Crystal record: CuSeS (Pca21)

The starting structure is that of CuS2 (Pa-3), with half of the S replaced by Se in one ordered arrangement.

Method
We optimised the atoms and lattice with plane-wave PBE in GPAW, keeping the symmetry.

Computing times, on virtual CPUs of a shared server
Method | k-points | One run
PBE (GPAW) | 5×5×5 | 3.1 min on 2 CPUs
MS2 (VASP) | 5×5×5 | not given
One run is the wall time to compute the 12-atom cell from scratch, at fixed geometry with those k-points, plus any analysis of its bands, orbitals and charges, which differs between methods.

The formation energy's elemental references include the S8 molecule. The density of states is a broadened average over interpolated bands, and can be 20% or more from the value at the Fermi level itself.

Structure
The crystal is orthorhombic (Pca21). Its primitive cell in POSCAR format:
CuSeS
1.0
6.0059 0 0
0 6.0174 0
0 0 6.0097
S Cu Se
4 4 4
Direct
0.3951 0.8575 0.8936
0.8951 0.1425 0.8936
0.6049 0.1425 0.3936
0.1049 0.8575 0.3936
0.4886 0.7687 0.5009
0.0114 0.7687 0.0009
0.5114 0.2313 0.0009
0.9886 0.2313 0.5009
0.6076 0.6445 0.1054
0.8924 0.6445 0.6054
0.3924 0.3555 0.6054
0.1076 0.3555 0.1054

Properties
Formation energy (eV/atom): PBE gives −0.081
Volume per atom (Å³): PBE gives 18.10
Density of states within 0.4 eV of E_F (states/eV per atom): PBE gives 0.57

It has no band gap in PBE, and the states at the Fermi level are mainly Cu d, Se p and S p. The machine-learned potential PET-OMat-S has no result, as it relaxes the parent to another structure.